LiBSiSe4 (I-4)

LiBSiSe4 was derived from LiBSiO4 (I-4) by replacing O by Se.

VASP relaxed the cell in PBEsol, with PBE PAW potentials (Li_sv, B, Si, Se), a 520 eV cutoff, Gaussian smearing of 0.02 eV. That geometry also served for G0W0@PBEsol (VASP). A copy was also relaxed with the machine-learned potential SevenNet-l3i5 and r2SCAN (VASP).

Computing times, on virtual CPUs of a shared server
Method | k-points | One run
PBEsol (VASP) | 6×6×6 | not given
r2SCAN (VASP) | 6×6×6 | not given
PBE0@PBE (GPAW) | 4×4×4 | 3.5 min on 2 CPUs
G0W0@PBEsol (VASP) | 3×3×3 | not given
SevenNet-l3i5 | n/a | under 1 s on 1 CPU
One run is the wall time to compute the 7-atom cell from scratch, at fixed geometry with those k-points, plus any analysis of its bands, orbitals and charges, which differs between methods.

The G0W0@PBEsol gap is rough, as its k-mesh is coarse.

The crystal is tetragonal (I-4). Its primitive cell in JSON:
{"lattice_angstrom": [[2.8881, 2.8881, -4.4844], [-2.8881, -2.8881, -4.4844], [-2.8881, 2.8881, 4.4844]], "species": ["Li", "B", "Se", "Se", "Se", "Se", "Si"], "fractional": [[0.5, 0.5, 0.0], [0.75, 0.25, 0.5], [0.4021, 0.9363, 0.0543], [0.882, 0.3478, 0.9457], [0.6522, 0.5979, 0.5342], [0.0637, 0.118, 0.4658], [0.0, 0.0, 0.0]]}

Li has 4 Se at 2.54 Å; Si has 4 Se at 2.30 Å; B has 4 Se at 2.07 Å.

Property | PBEsol | G0W0@PBEsol | SevenNet-l3i5 | r2SCAN
Band gap (eV) | 2.56 | 3.58 | n/a | 2.99
Formation energy (eV/atom) | −0.495 | n/a | −0.517 | −0.603
Volume per atom (Å³) | 21.37 | n/a | 22.63 | 21.81
Bulk modulus (GPa) | 38 | n/a | 30 | n/a
Harmonic-mean hole mass (m_e) | 0.54 | n/a | n/a | 0.51
Shear modulus (GPa) | 19 | n/a | 17 | n/a

In PBEsol the gap is direct; the valence edge is mainly Se p; the conduction edge is mainly Si p, Se p and Se d.

At 0 K, PBEsol finds no imaginary vibration at the zone centre.